Relaxed structures: C4H8N3O4P

In C4H8N3O4P, every P atom was replaced by As, Sb or Bi. Each began in the structure of C4H8N3O4P, and the atoms and the lattice relaxed within its symmetry.

C4H8N3O4P (P1), relaxed in rVV10 (VASP) (doubtful: two programs disagree under rVV10):
20
Lattice="4.5742 -0.0839 -0.0228 -1.0904 6.2097 -0.0012 -0.1706 -0.3575 6.5733" pbc="T T T"
O 0.741 3.415 0.319
P 3.194 6.082 0.58
O 3.115 0.835 0.839
H 2.756 4.779 0.87
H 1.752 0.446 1.369
O 0.816 0.201 1.733
H 2.474 2.962 2.115
H 0.748 4.67 2.818
H 3.95 1.188 2.924
C 2.124 3.035 3.138
C 1.178 3.948 3.512
N 3.565 1.239 3.867
C 2.618 2.132 4.123
H 3.951 0.601 4.594
N 0.694 3.985 4.786
H 0.005 4.713 5.1
N 2.09 2.202 5.384
C 1.077 3.08 5.763
O -0.978 5.872 5.765
H 2.415 1.541 6.129

C4H8N3O4As (P1), relaxed in rVV10 (VASP) (doubtful: two programs disagree under rVV10):
20
Lattice="4.6237 -0.0859 0.0416 -1.1049 6.2329 0.0797 -0.076 -0.2618 6.7483" pbc="T T T"
O 0.87 3.541 0.375
As 3.252 6.08 0.757
O 3.14 1.033 0.949
H 2.704 4.695 1.074
H 1.819 0.529 1.53
O 0.935 0.163 1.93
H 2.429 2.899 2.26
H 0.727 4.645 2.958
H 3.977 1.225 3.085
C 2.13 3.032 3.294
C 1.193 3.955 3.663
N 3.626 1.292 4.04
C 2.683 2.188 4.301
H 4.069 0.691 4.771
N 0.77 4.056 4.956
H 0.099 4.81 5.271
N 2.22 2.325 5.583
O 0.302 -0.215 5.81
C 1.225 3.219 5.958
H 2.575 1.697 6.355

C4H8N3O4As (P1), held on the lattice of C4H8N3O4P, relaxed in HSE06+D3 (VASP) (doubtful: two programs disagree under rVV10):
20
Lattice="4.5411 -0.0066 0.0243 -0.9743 6.3298 -0.0198 -0.1089 -0.3769 6.5677" pbc="T T T"
O 0.756 3.567 0.277
As 3.236 6.23 0.613
O 2.987 1.025 0.848
H 2.733 4.863 0.946
H 1.73 0.562 1.427
O 0.85 0.202 1.835
H 2.623 3.017 2.151
H 0.9 4.74 2.808
H 4.085 1.297 3.024
C 2.245 3.108 3.156
C 1.307 4.016 3.504
N 3.649 1.337 3.934
C 2.703 2.215 4.155
H 4.012 0.685 4.657
N 0.799 4.063 4.752
H 0.119 4.812 5.05
N 2.141 2.287 5.384
O -0.785 5.947 5.619
C 1.155 3.178 5.727
H 2.441 1.63 6.142

C4H8N3O4As (P1), held on the lattice of C4H8N3O4P, relaxed in rVV10 (VASP) (doubtful: two programs disagree under rVV10):
20
Lattice="4.5722 -0.0835 -0.021 -1.0892 6.2172 -0.0028 -0.1681 -0.3592 6.5701" pbc="T T T"
O 0.719 3.47 0.275
As 3.168 6.023 0.617
O 3.033 0.984 0.87
H 2.63 4.638 0.936
H 1.762 0.509 1.506
O 0.881 0.147 1.931
H 2.516 2.923 2.095
H 0.759 4.649 2.753
H 4.009 1.224 2.955
C 2.145 3.024 3.109
C 1.188 3.932 3.453
N 3.59 1.26 3.883
C 2.628 2.139 4.114
H 3.977 0.616 4.611
N 0.686 3.982 4.719
H -0.006 4.723 5.022
N 2.075 2.216 5.365
O -0.915 5.869 5.644
C 1.062 3.098 5.71
H 2.394 1.563 6.131

C4H8N3O4As (P1), held on the lattice of C4H8N3O4P, relaxed in r2SCAN+D3(BJ) (our DFT code) (doubtful: two programs disagree under rVV10):
20
Lattice="4.5288 -0.0565 -0.0059 -1.041 6.2922 -0.0418 -0.1479 -0.4025 6.5165" pbc="T T T"
O 0.691 3.501 0.249
As 3.154 6.137 0.563
O 2.989 0.983 0.83
H 2.63 4.777 0.894
H 1.724 0.521 1.431
O 0.847 0.169 1.846
H 2.579 2.973 2.091
H 0.84 4.693 2.743
H 4.027 1.248 2.955
C 2.19 3.058 3.092
C 1.245 3.966 3.437
N 3.592 1.278 3.868
C 2.642 2.159 4.087
H 3.95 0.624 4.589
N 0.727 4.002 4.684
H 0.036 4.741 4.98
N 2.072 2.222 5.318
O -0.884 5.879 5.557
C 1.07 3.103 5.659
H 2.374 1.56 6.071
